Hexagonal Zr2TaSbN4 from first principles

This crystal was derived from Zr2TaNbN4 (P-6m2; itself made from NbN by substitution) by replacing Nb by Sb.

We optimised the atoms and lattice with plane-wave PBEsol in our DFT code, keeping the symmetry. For comparison we relaxed it with the machine-learned potential MACE-MPA-0, r2SCAN (our DFT code) and PW91 (VASP).

Computing times, on virtual CPUs of a shared Intel Xeon (Granite Rapids) server
Method | k-points | One run
PBEsol (our DFT code) | 13×13×3 | 49 s on 1 CPU
PW91 (VASP) | 13×13×3 | not given
r2SCAN (our DFT code) | 13×13×3 | 28 s on 1 CPU
MACE-MPA-0 | n/a | under 1 s on 1 CPU
One run is the wall time to compute the 8-atom cell from scratch, at fixed geometry with those k-points, plus any analysis of its bands, orbitals and charges, which differs between methods.

A machine-learned potential finds that this structure, once disturbed, distorts and gains at least 102 meV per atom. The density of states is a broadened average over interpolated bands, and can be 20% or more from the value at the Fermi level itself.

Hexagonal, P-6m2 (No. 187), with a = 3.110 Å, c = 11.916 Å
N 2g (0, 0, 0.1067), 2g (0, 0, 0.3313)
Zr 2h (1/3, 2/3, 0.2321)
Sb 1f (2/3, 1/3, 1/2)
Ta 1e (2/3, 1/3, 0)

Property | Method and value
Formation energy (eV/atom) | PBEsol gives −0.990, MACE-MPA-0 gives −0.848, r2SCAN gives −0.964, PW91 gives −0.880
Volume per atom (Å³) | PBEsol gives 12.48, MACE-MPA-0 gives 13.39, r2SCAN gives 13.24, PW91 gives 13.21
Density of states at E_F (states/eV per atom) | PBEsol gives 0.39, r2SCAN gives 0.27, PW91 gives 0.40
Highest phonon at Γ (cm⁻¹) | PBEsol gives 676, MACE-MPA-0 gives 641, r2SCAN gives 664

It has no band gap in PBEsol.

At 0 K, PBEsol finds it unstable, with imaginary vibration at the zone centre (down to 82i cm⁻¹).